Relaxed structures: Ca5Bi2O2

Biaxial strain was applied to Ca5Bi2O2 in the (001) plane. Positive strain is tensile. Indices refer to the conventional cell of the ordered crystal (P4/mmm). The atoms and the rest of the lattice relaxed, so that the only stress is the imposed one.

Ca5Bi2O2 (P4/mmm), relaxed in HSE06 (VASP):
{"group": "P4/mmm", "cell": {"a": 4.789, "c": 9.517}, "sites": [["Bi", "1c", 0.5, 0.5, 0], ["Bi", "1d", 0.5, 0.5, 0.5], ["Ca", "1a", 0, 0, 0], ["Ca", "4i", 0, 0.5, 0.2769], ["O", "2g", 0, 0, 0.2376]]}

Ca5Bi2O2 (P4/mmm), relaxed in SOGGA11 (VASP):
{"group": "P4/mmm", "cell": {"a": 4.907, "c": 9.614}, "sites": [["Bi", "1c", 0.5, 0.5, 0], ["Bi", "1d", 0.5, 0.5, 0.5], ["Ca", "1a", 0, 0, 0], ["Ca", "4i", 0, 0.5, 0.277], ["O", "2g", 0, 0, 0.239]]}

Ca5Bi2O2 (P4/mmm), relaxed in BLYP (Quantum ESPRESSO):
{"group": "P4/mmm", "cell": {"a": 4.852, "c": 9.661}, "sites": [["Bi", "1c", 0.5, 0.5, 0], ["Bi", "1d", 0.5, 0.5, 0.5], ["Ca", "1a", 0, 0, 0], ["Ca", "4i", 0, 0.5, 0.277], ["O", "2g", 0, 0, 0.2372]]}

Ca5Bi2O2 (P4/mmm), relaxed in MS2 (VASP):
{"group": "P4/mmm", "cell": {"a": 4.768, "c": 9.513}, "sites": [["Bi", "1c", 0.5, 0.5, 0], ["Bi", "1d", 0.5, 0.5, 0.5], ["Ca", "1a", 0, 0, 0], ["Ca", "4i", 0, 0.5, 0.2758], ["O", "2g", 0, 0, 0.2366]]}

Ca5Bi2O2 (P4/mmm), relaxed in PBEsol+D3 (SIESTA):
{"group": "P4/mmm", "cell": {"a": 4.708, "c": 9.362}, "sites": [["Bi", "1c", 0.5, 0.5, 0], ["Bi", "1d", 0.5, 0.5, 0.5], ["Ca", "1a", 0, 0, 0], ["Ca", "4i", 0, 0.5, 0.2768], ["O", "2g", 0, 0, 0.2391]]}

Ca5Bi2O2 (P4/mmm), +1.2% biaxial strain in the (001) plane, relaxed in HSE06 (VASP):
{"group": "P4/mmm", "cell": {"a": 4.847, "c": 9.468}, "sites": [["Bi", "1c", 0.5, 0.5, 0], ["Bi", "1d", 0.5, 0.5, 0.5], ["Ca", "1a", 0, 0, 0], ["Ca", "4i", 0, 0.5, 0.277], ["O", "2g", 0, 0, 0.2382]]}

Ca5Bi2O2 (P4/mmm), +1.2% biaxial strain in the (001) plane, relaxed in PBEsol (VASP):
{"group": "P4/mmm", "cell": {"a": 4.799, "c": 9.38}, "sites": [["Bi", "1c", 0.5, 0.5, 0], ["Bi", "1d", 0.5, 0.5, 0.5], ["Ca", "1a", 0, 0, 0], ["Ca", "4i", 0, 0.5, 0.2769], ["O", "2g", 0, 0, 0.2393]]}

Ca5Bi2O2 (P4/mmm), +1.2% biaxial strain in the (001) plane, relaxed in r2SCAN (VASP):
{"group": "P4/mmm", "cell": {"a": 4.842, "c": 9.463}, "sites": [["Bi", "1c", 0.5, 0.5, 0], ["Bi", "1d", 0.5, 0.5, 0.5], ["Ca", "1a", 0, 0, 0], ["Ca", "4i", 0, 0.5, 0.2772], ["O", "2g", 0, 0, 0.239]]}

Ca5Bi2O2 (P4/mmm), +1.2% biaxial strain in the (001) plane, relaxed in SOGGA11 (VASP):
{"group": "P4/mmm", "cell": {"a": 4.966, "c": 9.566}, "sites": [["Bi", "1c", 0.5, 0.5, 0], ["Bi", "1d", 0.5, 0.5, 0.5], ["Ca", "1a", 0, 0, 0], ["Ca", "4i", 0, 0.5, 0.277], ["O", "2g", 0, 0, 0.2394]]}

Ca5Bi2O2 (P4/mmm), +1.2% biaxial strain in the (001) plane, relaxed in BLYP (Quantum ESPRESSO):
{"group": "P4/mmm", "cell": {"a": 4.91, "c": 9.61}, "sites": [["Bi", "1c", 0.5, 0.5, 0], ["Bi", "1d", 0.5, 0.5, 0.5], ["Ca", "1a", 0, 0, 0], ["Ca", "4i", 0, 0.5, 0.2771], ["O", "2g", 0, 0, 0.2376]]}

Ca5Bi2O2 (P4/mmm), +1.2% biaxial strain in the (001) plane, relaxed in PBEsol+D3 (SIESTA):
{"group": "P4/mmm", "cell": {"a": 4.765, "c": 9.311}, "sites": [["Bi", "1c", 0.5, 0.5, 0], ["Bi", "1d", 0.5, 0.5, 0.5], ["Ca", "1a", 0, 0, 0], ["Ca", "4i", 0, 0.5, 0.277], ["O", "2g", 0, 0, 0.24]]}

Ca5Bi2O2 (P4/mmm), +2.4% biaxial strain in the (001) plane, relaxed in HSE06 (VASP):
{"group": "P4/mmm", "cell": {"a": 4.905, "c": 9.418}, "sites": [["Bi", "1c", 0.5, 0.5, 0], ["Bi", "1d", 0.5, 0.5, 0.5], ["Ca", "1a", 0, 0, 0], ["Ca", "4i", 0, 0.5, 0.2772], ["O", "2g", 0, 0, 0.2388]]}

Ca5Bi2O2 (P4/mmm), +2.4% biaxial strain in the (001) plane, relaxed in PBEsol (VASP):
{"group": "P4/mmm", "cell": {"a": 4.855, "c": 9.329}, "sites": [["Bi", "1c", 0.5, 0.5, 0], ["Bi", "1d", 0.5, 0.5, 0.5], ["Ca", "1a", 0, 0, 0], ["Ca", "4i", 0, 0.5, 0.277], ["O", "2g", 0, 0, 0.24]]}

Ca5Bi2O2 (P4/mmm), +2.4% biaxial strain in the (001) plane, relaxed in r2SCAN (VASP):
{"group": "P4/mmm", "cell": {"a": 4.9, "c": 9.415}, "sites": [["Bi", "1c", 0.5, 0.5, 0], ["Bi", "1d", 0.5, 0.5, 0.5], ["Ca", "1a", 0, 0, 0], ["Ca", "4i", 0, 0.5, 0.2774], ["O", "2g", 0, 0, 0.2396]]}

Ca5Bi2O2 (P4/mmm), +2.4% biaxial strain in the (001) plane, relaxed in SOGGA11 (VASP):
{"group": "P4/mmm", "cell": {"a": 5.025, "c": 9.521}, "sites": [["Bi", "1c", 0.5, 0.5, 0], ["Bi", "1d", 0.5, 0.5, 0.5], ["Ca", "1a", 0, 0, 0], ["Ca", "4i", 0, 0.5, 0.277], ["O", "2g", 0, 0, 0.2398]]}

Ca5Bi2O2 (P4/mmm), +2.4% biaxial strain in the (001) plane, relaxed in BLYP (Quantum ESPRESSO):
{"group": "P4/mmm", "cell": {"a": 4.969, "c": 9.561}, "sites": [["Bi", "1c", 0.5, 0.5, 0], ["Bi", "1d", 0.5, 0.5, 0.5], ["Ca", "1a", 0, 0, 0], ["Ca", "4i", 0, 0.5, 0.2771], ["O", "2g", 0, 0, 0.2381]]}

Ca5Bi2O2 (P4/mmm), +2.4% biaxial strain in the (001) plane, relaxed in PBEsol+D3 (SIESTA):
{"group": "P4/mmm", "cell": {"a": 4.821, "c": 9.262}, "sites": [["Bi", "1c", 0.5, 0.5, 0], ["Bi", "1d", 0.5, 0.5, 0.5], ["Ca", "1a", 0, 0, 0], ["Ca", "4i", 0, 0.5, 0.2772], ["O", "2g", 0, 0, 0.2408]]}

Ca5Bi2O2 (P4/mmm), +3.6% biaxial strain in the (001) plane, relaxed in HSE06 (VASP):
{"group": "P4/mmm", "cell": {"a": 4.962, "c": 9.373}, "sites": [["Bi", "1c", 0.5, 0.5, 0], ["Bi", "1d", 0.5, 0.5, 0.5], ["Ca", "1a", 0, 0, 0], ["Ca", "4i", 0, 0.5, 0.2773], ["O", "2g", 0, 0, 0.2392]]}

Ca5Bi2O2 (P4/mmm), +3.6% biaxial strain in the (001) plane, relaxed in PBEsol (VASP):
{"group": "P4/mmm", "cell": {"a": 4.912, "c": 9.281}, "sites": [["Bi", "1c", 0.5, 0.5, 0], ["Bi", "1d", 0.5, 0.5, 0.5], ["Ca", "1a", 0, 0, 0], ["Ca", "4i", 0, 0.5, 0.2772], ["O", "2g", 0, 0, 0.2406]]}

Ca5Bi2O2 (P4/mmm), +3.6% biaxial strain in the (001) plane, relaxed in r2SCAN (VASP):
{"group": "P4/mmm", "cell": {"a": 4.957, "c": 9.369}, "sites": [["Bi", "1c", 0.5, 0.5, 0], ["Bi", "1d", 0.5, 0.5, 0.5], ["Ca", "1a", 0, 0, 0], ["Ca", "4i", 0, 0.5, 0.2775], ["O", "2g", 0, 0, 0.2401]]}

Ca5Bi2O2 (P4/mmm), +3.6% biaxial strain in the (001) plane, relaxed in SOGGA11 (VASP):
{"group": "P4/mmm", "cell": {"a": 5.084, "c": 9.479}, "sites": [["Bi", "1c", 0.5, 0.5, 0], ["Bi", "1d", 0.5, 0.5, 0.5], ["Ca", "1a", 0, 0, 0], ["Ca", "4i", 0, 0.5, 0.277], ["O", "2g", 0, 0, 0.2401]]}

Ca5Bi2O2 (P4/mmm), +3.6% biaxial strain in the (001) plane, relaxed in BLYP (Quantum ESPRESSO):
{"group": "P4/mmm", "cell": {"a": 5.027, "c": 9.515}, "sites": [["Bi", "1c", 0.5, 0.5, 0], ["Bi", "1d", 0.5, 0.5, 0.5], ["Ca", "1a", 0, 0, 0], ["Ca", "4i", 0, 0.5, 0.2772], ["O", "2g", 0, 0, 0.2384]]}

Ca5Bi2O2 (P4/mmm), +3.6% biaxial strain in the (001) plane, relaxed in MS2 (VASP):
{"group": "P4/mmm", "cell": {"a": 4.94, "c": 9.356}, "sites": [["Bi", "1c", 0.5, 0.5, 0], ["Bi", "1d", 0.5, 0.5, 0.5], ["Ca", "1a", 0, 0, 0], ["Ca", "4i", 0, 0.5, 0.2778], ["O", "2g", 0, 0, 0.2396]]}

Ca5Bi2O2 (P4/mmm), +3.6% biaxial strain in the (001) plane, relaxed in PBEsol+D3 (SIESTA):
{"group": "P4/mmm", "cell": {"a": 4.878, "c": 9.215}, "sites": [["Bi", "1c", 0.5, 0.5, 0], ["Bi", "1d", 0.5, 0.5, 0.5], ["Ca", "1a", 0, 0, 0], ["Ca", "4i", 0, 0.5, 0.2774], ["O", "2g", 0, 0, 0.2415]]}

Ca5Bi2O2 (P4/mmm), +3.6% biaxial strain in the (001) plane, other dimensions held, relaxed in HSE06 (VASP):
{"group": "P4/mmm", "cell": {"a": 4.962, "c": 9.517}, "sites": [["Bi", "1c", 0.5, 0.5, 0], ["Bi", "1d", 0.5, 0.5, 0.5], ["Ca", "1a", 0, 0, 0], ["Ca", "4i", 0, 0.5, 0.2767], ["O", "2g", 0, 0, 0.2372]]}

Ca5Bi2O2 (P4/mmm), +3.6% biaxial strain in the (001) plane, other dimensions held, relaxed in PBEsol (VASP):
{"group": "P4/mmm", "cell": {"a": 4.912, "c": 9.433}, "sites": [["Bi", "1c", 0.5, 0.5, 0], ["Bi", "1d", 0.5, 0.5, 0.5], ["Ca", "1a", 0, 0, 0], ["Ca", "4i", 0, 0.5, 0.2766], ["O", "2g", 0, 0, 0.2384]]}

Ca5Bi2O2 (P4/mmm), +3.6% biaxial strain in the (001) plane, other dimensions held, relaxed in r2SCAN (VASP):
{"group": "P4/mmm", "cell": {"a": 4.957, "c": 9.515}, "sites": [["Bi", "1c", 0.5, 0.5, 0], ["Bi", "1d", 0.5, 0.5, 0.5], ["Ca", "1a", 0, 0, 0], ["Ca", "4i", 0, 0.5, 0.277], ["O", "2g", 0, 0, 0.2381]]}

Ca5Bi2O2 (P4/mmm), +3.6% biaxial strain in the (001) plane, other dimensions held, relaxed in SOGGA11 (VASP):
{"group": "P4/mmm", "cell": {"a": 5.084, "c": 9.614}, "sites": [["Bi", "1c", 0.5, 0.5, 0], ["Bi", "1d", 0.5, 0.5, 0.5], ["Ca", "1a", 0, 0, 0], ["Ca", "4i", 0, 0.5, 0.2767], ["O", "2g", 0, 0, 0.2384]]}

Ca5Bi2O2 (P4/mmm), +3.6% biaxial strain in the (001) plane, other dimensions held, relaxed in BLYP (Quantum ESPRESSO):
{"group": "P4/mmm", "cell": {"a": 5.027, "c": 9.662}, "sites": [["Bi", "1c", 0.5, 0.5, 0], ["Bi", "1d", 0.5, 0.5, 0.5], ["Ca", "1a", 0, 0, 0], ["Ca", "4i", 0, 0.5, 0.2767], ["O", "2g", 0, 0, 0.2365]]}

Ca5Bi2O2 (P4/mmm), +3.6% biaxial strain in the (001) plane, other dimensions held, relaxed in PBEsol+D3 (SIESTA):
{"group": "P4/mmm", "cell": {"a": 4.878, "c": 9.362}, "sites": [["Bi", "1c", 0.5, 0.5, 0], ["Bi", "1d", 0.5, 0.5, 0.5], ["Ca", "1a", 0, 0, 0], ["Ca", "4i", 0, 0.5, 0.2769], ["O", "2g", 0, 0, 0.2393]]}
